Relaxed structures: BiNiO3

A uniaxial stress strained BiNiO3 along [0001]. Positive strain is tensile. Indices refer to the conventional cell of the ordered crystal (R3c). The atoms and the rest of the lattice relaxed, so that the only stress is the imposed one.

BiNiO3 (R3c), unstable to distortion according to a learned potential, relaxed in r2SCAN (VASP):
{"group": "R3c", "cell": {"a": 5.432, "c": 13.229}, "sites": [["Bi", "6a", 0, 0, 0.0235], ["Ni", "6a", 0, 0, 0.2963], ["O", "18b", 0.0157, 0.45, 0.5557]]}

BiNiO3 (R3c), unstable to distortion according to a learned potential, relaxed in GAM (VASP):
{"group": "R3c", "cell": {"a": 5.572, "c": 13.725}, "sites": [["Bi", "6a", 0, 0, 0.0179], ["Ni", "6a", 0, 0, 0.2962], ["O", "18b", 0.0175, 0.4345, 0.5576]]}

BiNiO3 (R3c), -1% uniaxial strain along [0001], relaxed in r2SCAN (VASP):
{"group": "R3c", "cell": {"a": 5.444, "c": 13.097}, "sites": [["Bi", "6a", 0, 0, 0.0249], ["Ni", "6a", 0, 0, 0.2959], ["O", "18b", 0.0159, 0.4487, 0.5554]]}

BiNiO3 (R3c), -1% uniaxial strain along [0001], relaxed in PBEsol (VASP):
{"group": "R3c", "cell": {"a": 5.44, "c": 12.934}, "sites": [["Bi", "6a", 0, 0, 0.0282], ["Ni", "6a", 0, 0, 0.2952], ["O", "18b", 0.0156, 0.4405, 0.5545]]}

BiNiO3 (R3c), -1% uniaxial strain along [0001], relaxed in GAM (VASP):
{"group": "R3c", "cell": {"a": 5.584, "c": 13.591}, "sites": [["Bi", "6a", 0, 0, 0.0191], ["Ni", "6a", 0, 0, 0.2959], ["O", "18b", 0.0177, 0.4341, 0.5573]]}

BiNiO3 (R3c), +1% uniaxial strain along [0001], relaxed in r2SCAN (VASP):
{"group": "R3c", "cell": {"a": 5.42, "c": 13.361}, "sites": [["Bi", "6a", 0, 0, 0.0223], ["Ni", "6a", 0, 0, 0.2966], ["O", "18b", 0.0154, 0.4512, 0.556]]}

BiNiO3 (R3c), +1% uniaxial strain along [0001], relaxed in PBEsol (VASP):
{"group": "R3c", "cell": {"a": 5.413, "c": 13.195}, "sites": [["Bi", "6a", 0, 0, 0.0251], ["Ni", "6a", 0, 0, 0.2958], ["O", "18b", 0.0157, 0.4437, 0.5554]]}

BiNiO3 (R3c), +1% uniaxial strain along [0001], relaxed in GAM (VASP):
{"group": "R3c", "cell": {"a": 5.562, "c": 13.866}, "sites": [["Bi", "6a", 0, 0, 0.4835], ["Ni", "6a", 0, 0, 0.2035], ["O", "18b", 0.1012, 0.3503, 0.7754]]}

BiNiO3 (R3c), +2% uniaxial strain along [0001], relaxed in r2SCAN (VASP):
{"group": "R3c", "cell": {"a": 5.408, "c": 13.494}, "sites": [["Bi", "6a", 0, 0, 0.4789], ["Ni", "6a", 0, 0, 0.203], ["O", "18b", 0.1192, 0.3483, 0.7771]]}

BiNiO3 (R3c), +2% uniaxial strain along [0001], relaxed in PBEsol (VASP):
{"group": "R3c", "cell": {"a": 5.4, "c": 13.326}, "sites": [["Bi", "6a", 0, 0, 0.4761], ["Ni", "6a", 0, 0, 0.204], ["O", "18b", 0.1123, 0.349, 0.7776]]}

BiNiO3 (R3c), +2% uniaxial strain along [0001], relaxed in GAM (VASP):
{"group": "R3c", "cell": {"a": 5.552, "c": 14.003}, "sites": [["Bi", "6a", 0, 0, 0.4846], ["Ni", "6a", 0, 0, 0.2032], ["O", "18b", 0.1013, 0.3501, 0.7751]]}

BiNiO3 (R3c), +2% uniaxial strain along [0001], other dimensions held, relaxed in r2SCAN (VASP):
{"group": "R3c", "cell": {"a": 5.431, "c": 13.494}, "sites": [["Bi", "6a", 0, 0, 0.0205], ["Ni", "6a", 0, 0, 0.2969], ["O", "18b", 0.0155, 0.452, 0.5565]]}

BiNiO3 (R3c), +2% uniaxial strain along [0001], other dimensions held, relaxed in PBEsol (VASP):
{"group": "R3c", "cell": {"a": 5.426, "c": 13.326}, "sites": [["Bi", "6a", 0, 0, 0.0234], ["Ni", "6a", 0, 0, 0.296], ["O", "18b", 0.0159, 0.4448, 0.5558]]}

BiNiO3 (R3c), +2% uniaxial strain along [0001], other dimensions held, relaxed in GAM (VASP):
{"group": "R3c", "cell": {"a": 5.573, "c": 14.003}, "sites": [["Bi", "6a", 0, 0, 0.015], ["Ni", "6a", 0, 0, 0.2967], ["O", "18b", 0.0171, 0.4346, 0.5584]]}
